Relaxed structures: Zr3SnTe8

One point defect at a time was put into Zr3SnTe8: Zr vacancy; Sn interstitial. The perfect cell has 24 atoms. Its lattice was held, and the atoms relaxed.

Zr3SnTe8 (P63mc), relaxed in r2SCAN:
{"group": "P6_3mc", "cell": {"a": 8.229, "c": 13.676}, "sites": [["Sn", "2b", "1/3", "2/3", 0.2398], ["Te", "2a", 0, 0, 0.1197], ["Te", "2b", "1/3", "2/3", 0.8684], ["Te", "6c", 0.0036, 0.5018, 0.6223], ["Te", "6c", 0.1635, 0.3269, 0.378], ["Zr", "6c", 0.1678, 0.3356, 0.9948]]}

Zr3SnTe8 (P63mc), relaxed in r2SCAN+D3(BJ):
{"group": "P6_3mc", "cell": {"a": 8.141, "c": 13.507}, "sites": [["Sn", "2b", "1/3", "2/3", 0.2412], ["Te", "2a", 0, 0, 0.1244], ["Te", "2b", "1/3", "2/3", 0.8671], ["Te", "6c", 0.0104, 0.5052, 0.6232], ["Te", "6c", 0.16, 0.3199, 0.3738], ["Zr", "6c", 0.1679, 0.3358, 0.9965]]}

A neutral Zr vacancy in Zr3SnTe8 (P63mc), 24-atom cell, relaxed in r2SCAN:
23
Lattice="8.2287 0 0 -4.1143 7.1262 0 0 0 13.6763" pbc="T T T"
Te 4.137 0.215 1.326
Te 5.997 3.436 1.326
Te 2.046 3.569 1.65
Te 7.252 0.564 2.063
Sn -0.135 4.829 3.261
Te -2.372 6.12 4.839
Te 4.113 2.376 4.968
Te -0.04 2.404 5.148
Te 2.012 5.959 5.148
Zr 2.062 1.22 6.698
Zr 4.089 4.731 6.698
Zr 6.093 1.233 6.77
Te 0 0 8.37
Te -2.006 3.622 8.407
Te 2.042 3.572 8.41
Te -0.025 7.053 8.407
Sn 4.203 2.324 10.036
Te 6.744 0.857 11.681
Te 0.373 4.536 11.759
Te 2.093 0.419 12.937
Te 4.798 5.104 12.937
Zr 0.016 2.416 13.558
Zr 2.03 5.904 13.558

A neutral Zr vacancy in Zr3SnTe8 (P63mc), 24-atom cell, relaxed in PBEsol:
23
Lattice="7.969 0 0 -3.9845 6.9014 0 0 0 13.524" pbc="T T T"
Te 4.031 0.262 1.279
Te 5.773 3.279 1.279
Te 2.066 3.408 1.639
Te 7.154 0.471 2.05
Sn -0.159 4.693 3.109
Te -2.357 5.962 4.775
Te 3.952 2.319 4.904
Te -0.065 2.349 5.09
Te 1.918 5.783 5.09
Zr 1.981 1.179 6.687
Zr 5.885 1.203 6.734
Zr 3.954 4.596 6.687
Te 7.937 0.018 8.408
Te 1.879 3.516 8.368
Te -1.914 3.552 8.399
Te -0.049 6.783 8.399
Sn 4.03 2.274 10.06
Te 6.526 0.833 11.506
Te 0.36 4.393 11.545
Te 2.108 0.437 12.641
Te 4.66 4.857 12.641
Zr 0.067 2.33 13.384
Zr 2 5.679 13.384

A neutral Sn interstitial in Zr3SnTe8 (P63mc), 24-atom cell, relaxed in r2SCAN:
{"group": "P3m1", "cell": {"a": 8.229, "c": 13.676}, "sites": [["Sn", "1b", "1/3", "2/3", 0.2222], ["Sn", "1b", "1/3", "2/3", 0.506], ["Sn", "1c", "2/3", "1/3", 0.7897], ["Te", "1a", 0, 0, 0.1205], ["Te", "1a", 0, 0, 0.6184], ["Te", "1b", "1/3", "2/3", 0.8682], ["Te", "1c", "2/3", "1/3", 0.3695], ["Te", "3d", 0.1615, 0.3229, 0.3744], ["Te", "3d", 0.2916, 0.1458, 0.8637], ["Te", "3d", 0.508, 0.016, 0.6279], ["Te", "3d", 0.5093, 0.0185, 0.111], ["Zr", "3d", 0.1696, 0.3392, 0.9966], ["Zr", "3d", 0.3358, 0.1679, 0.4968]]}

A neutral Sn interstitial in Zr3SnTe8 (P63mc), 24-atom cell, relaxed in PBEsol:
{"group": "P3m1", "cell": {"a": 7.969, "c": 13.524}, "sites": [["Sn", "1b", "1/3", "2/3", 0.2221], ["Sn", "1b", "1/3", "2/3", 0.4893], ["Sn", "1c", "2/3", "1/3", 0.7817], ["Te", "1a", 0, 0, 0.1284], ["Te", "1a", 0, 0, 0.6265], ["Te", "1b", "1/3", "2/3", 0.8667], ["Te", "1c", "2/3", "1/3", 0.3682], ["Te", "3d", 0.1538, 0.3075, 0.3659], ["Te", "3d", 0.288, 0.144, 0.8636], ["Te", "3d", 0.5009, 0.0018, 0.6307], ["Te", "3d", 0.517, 0.0341, 0.114], ["Zr", "3d", 0.1702, 0.3404, 0.0003], ["Zr", "3d", 0.3367, 0.1683, 0.4998]]}

A neutral Sn interstitial in Zr3SnTe8 (P63mc), 24-atom cell, relaxed in r2SCAN+D3(BJ):
{"group": "P3m1", "cell": {"a": 8.141, "c": 13.507}, "sites": [["Sn", "1b", "1/3", "2/3", 0.2227], ["Sn", "1b", "1/3", "2/3", 0.5016], ["Sn", "1c", "2/3", "1/3", 0.7883], ["Te", "1a", 0, 0, 0.1247], ["Te", "1a", 0, 0, 0.6212], ["Te", "1b", "1/3", "2/3", 0.8667], ["Te", "1c", "2/3", "1/3", 0.3673], ["Te", "3d", 0.1594, 0.3189, 0.3705], ["Te", "3d", 0.2908, 0.1454, 0.8629], ["Te", "3d", 0.5058, 0.0115, 0.6295], ["Te", "3d", 0.5119, 0.0238, 0.113], ["Zr", "3d", 0.1696, 0.3392, 0.9979], ["Zr", "3d", 0.336, 0.168, 0.4973]]}
